Pd2Pt2Ni4SiGe3 (Pm)

Pd2Pt2Ni4SiGe3 was derived from PdNiGe (P4/nmm) by making a 2 + 2 superlattice of Pd and Pt (100) planes, then replacing 25% of the Ge by Si in an ordered pattern.

VASP relaxed the cell in r2SCAN, with PBE PAW potentials (Si, Ni, Ge_d, Pd, Pt), a 500 eV cutoff, Gaussian smearing of 0.1 eV. A copy was also relaxed with PBEsol (VASP) and the machine-learned potential MACE-MPA-0.

Computing times, on virtual CPUs of a shared Intel Xeon server
Method | k-points | One run
r2SCAN (VASP) | 8×5×4 | 2.9 min on 12 CPUs
PBEsol (VASP) | 8×5×4 | 3.5 min on 2 CPUs
MACE-MPA-0 | n/a | under 1 s on 1 CPU
One run is the wall time to compute the 12-atom cell from scratch, at fixed geometry with those k-points, plus any analysis of its bands, orbitals and charges, which differs between methods.

The properties listed below are for a state with no moment on Ni. The density of states is a broadened average over interpolated bands, and can be 20% or more from the value at the Fermi level itself.

The crystal is monoclinic, Pm (No. 6), with a = 6.154 Å, b = 3.607 Å, c = 7.197 Å, β = 90.2°. Its sites are Ni 1a (0.008, 0, 0.995), 1a (0.001, 0, 0.504), 1b (0.010, 1/2, 0.749), 1b (0.998, 1/2, 0.250); Si 1a (0.244, 0, 0.748); Ge 1a (0.245, 0, 0.252), 1b (0.758, 1/2, 0.996), 1b (0.753, 1/2, 0.502); Pt 1a (0.629, 0, 0.754), 1b (0.355, 1/2, 0.509); Pd 1a (0.641, 0, 0.247), 1b (0.358, 1/2, 0.995).

Property | r2SCAN | PBEsol | MACE-MPA-0
Formation energy (eV/atom) | −0.486 | −0.534 | −0.473
Volume per atom (Å³) | 13.31 | 13.13 | 13.66
Bulk modulus (GPa) | n/a | n/a | 162
Density of states within 0.4 eV of E_F (states/eV per atom) | 0.22 | 0.23 | n/a

It has no band gap in r2SCAN.

At 0 K, MACE-MPA-0 finds no imaginary vibration in a supercell of 48 atoms.